Relaxed structures: CdInAlO4

Biaxial strain was applied to CdInAlO4 in the (0001) plane. Positive strain is tensile. Indices refer to the conventional cell of the ordered crystal (R3m). The atoms and the rest of the lattice relaxed, so that the only stress is the imposed one.

CdInAlO4 (R3m), relaxed in LAK (VASP):
{"group": "R3m", "cell": {"a": 3.357, "c": 27.121}, "sites": [["Al", "3a", 0, 0, 0.7839], ["Cd", "3a", 0, 0, 0.2217], ["In", "3a", 0, 0, 0.0102], ["O", "3a", 0, 0, 0.1154], ["O", "3a", 0, 0, 0.3026], ["O", "3a", 0, 0, 0.7144], ["O", "3a", 0, 0, 0.8518]]}

CdInAlO4 (R3m), -0.75% biaxial strain in the (0001) plane, relaxed in PBEsol (VASP):
{"group": "R3m", "cell": {"a": 3.296, "c": 27.175}, "sites": [["Al", "3a", 0, 0, 0.7842], ["Cd", "3a", 0, 0, 0.2225], ["In", "3a", 0, 0, 0.0095], ["O", "3a", 0, 0, 0.1156], ["O", "3a", 0, 0, 0.3018], ["O", "3a", 0, 0, 0.7143], ["O", "3a", 0, 0, 0.8522]]}

CdInAlO4 (R3m), -0.75% biaxial strain in the (0001) plane, relaxed in LAK (VASP):
{"group": "R3m", "cell": {"a": 3.332, "c": 27.287}, "sites": [["Al", "3a", 0, 0, 0.7839], ["Cd", "3a", 0, 0, 0.2221], ["In", "3a", 0, 0, 0.0103], ["O", "3a", 0, 0, 0.1153], ["O", "3a", 0, 0, 0.3024], ["O", "3a", 0, 0, 0.7146], ["O", "3a", 0, 0, 0.8515]]}

CdInAlO4 (R3m), -0.75% biaxial strain in the (0001) plane, relaxed in LDA (CP2K):
{"group": "R3m", "cell": {"a": 3.272, "c": 26.948}, "sites": [["Al", "3a", 0, 0, 0.7842], ["Cd", "3a", 0, 0, 0.2224], ["In", "3a", 0, 0, 0.0095], ["O", "3a", 0, 0, 0.1156], ["O", "3a", 0, 0, 0.3018], ["O", "3a", 0, 0, 0.7145], ["O", "3a", 0, 0, 0.8521]]}

CdInAlO4 (R3m), +0.75% biaxial strain in the (0001) plane, relaxed in PBEsol (VASP):
{"group": "R3m", "cell": {"a": 3.346, "c": 26.821}, "sites": [["Al", "3a", 0, 0, 0.7841], ["Cd", "3a", 0, 0, 0.2218], ["In", "3a", 0, 0, 0.0096], ["O", "3a", 0, 0, 0.1156], ["O", "3a", 0, 0, 0.3023], ["O", "3a", 0, 0, 0.7139], ["O", "3a", 0, 0, 0.8527]]}

CdInAlO4 (R3m), +0.75% biaxial strain in the (0001) plane, relaxed in LAK (VASP):
{"group": "R3m", "cell": {"a": 3.383, "c": 26.947}, "sites": [["Al", "3a", 0, 0, 0.2161], ["Cd", "3a", 0, 0, 0.7787], ["In", "3a", 0, 0, 0.9898], ["O", "3a", 0, 0, 0.1479], ["O", "3a", 0, 0, 0.2857], ["O", "3a", 0, 0, 0.6971], ["O", "3a", 0, 0, 0.8846]]}

CdInAlO4 (R3m), +0.75% biaxial strain in the (0001) plane, relaxed in LDA (CP2K):
{"group": "R3m", "cell": {"a": 3.322, "c": 26.593}, "sites": [["Al", "3a", 0, 0, 0.784], ["Cd", "3a", 0, 0, 0.2218], ["In", "3a", 0, 0, 0.0097], ["O", "3a", 0, 0, 0.1155], ["O", "3a", 0, 0, 0.3023], ["O", "3a", 0, 0, 0.7141], ["O", "3a", 0, 0, 0.8526]]}

CdInAlO4 (R3m), +1.5% biaxial strain in the (0001) plane, relaxed in PBEsol (VASP):
{"group": "R3m", "cell": {"a": 3.37, "c": 26.643}, "sites": [["Al", "3a", 0, 0, 0.784], ["Cd", "3a", 0, 0, 0.2215], ["In", "3a", 0, 0, 0.0097], ["O", "3a", 0, 0, 0.1155], ["O", "3a", 0, 0, 0.3026], ["O", "3a", 0, 0, 0.7137], ["O", "3a", 0, 0, 0.853]]}

CdInAlO4 (R3m), +1.5% biaxial strain in the (0001) plane, relaxed in LAK (VASP):
{"group": "R3m", "cell": {"a": 3.408, "c": 26.781}, "sites": [["Al", "3a", 0, 0, 0.2162], ["Cd", "3a", 0, 0, 0.779], ["In", "3a", 0, 0, 0.9898], ["O", "3a", 0, 0, 0.1477], ["O", "3a", 0, 0, 0.2859], ["O", "3a", 0, 0, 0.6969], ["O", "3a", 0, 0, 0.8846]]}

CdInAlO4 (R3m), +1.5% biaxial strain in the (0001) plane, relaxed in LDA (CP2K):
{"group": "R3m", "cell": {"a": 3.346, "c": 26.413}, "sites": [["Al", "3a", 0, 0, 0.216], ["Cd", "3a", 0, 0, 0.7786], ["In", "3a", 0, 0, 0.9902], ["O", "3a", 0, 0, 0.1471], ["O", "3a", 0, 0, 0.2861], ["O", "3a", 0, 0, 0.6974], ["O", "3a", 0, 0, 0.8845]]}

CdInAlO4 (R3m), +1.5% biaxial strain in the (0001) plane, other dimensions held, relaxed in PBEsol (VASP):
{"group": "R3m", "cell": {"a": 3.37, "c": 26.999}, "sites": [["Al", "3a", 0, 0, 0.7841], ["Cd", "3a", 0, 0, 0.2216], ["In", "3a", 0, 0, 0.0097], ["O", "3a", 0, 0, 0.1156], ["O", "3a", 0, 0, 0.3024], ["O", "3a", 0, 0, 0.714], ["O", "3a", 0, 0, 0.8527]]}

CdInAlO4 (R3m), +1.5% biaxial strain in the (0001) plane, other dimensions held, relaxed in LAK (VASP):
{"group": "R3m", "cell": {"a": 3.408, "c": 27.118}, "sites": [["Al", "3a", 0, 0, 0.2161], ["Cd", "3a", 0, 0, 0.779], ["In", "3a", 0, 0, 0.9896], ["O", "3a", 0, 0, 0.148], ["O", "3a", 0, 0, 0.2857], ["O", "3a", 0, 0, 0.697], ["O", "3a", 0, 0, 0.8845]]}

CdInAlO4 (R3m), +1.5% biaxial strain in the (0001) plane, other dimensions held, relaxed in LDA (CP2K):
{"group": "R3m", "cell": {"a": 3.346, "c": 26.772}, "sites": [["Al", "3a", 0, 0, 0.216], ["Cd", "3a", 0, 0, 0.7784], ["In", "3a", 0, 0, 0.9903], ["O", "3a", 0, 0, 0.1474], ["O", "3a", 0, 0, 0.2859], ["O", "3a", 0, 0, 0.6976], ["O", "3a", 0, 0, 0.8844]]}
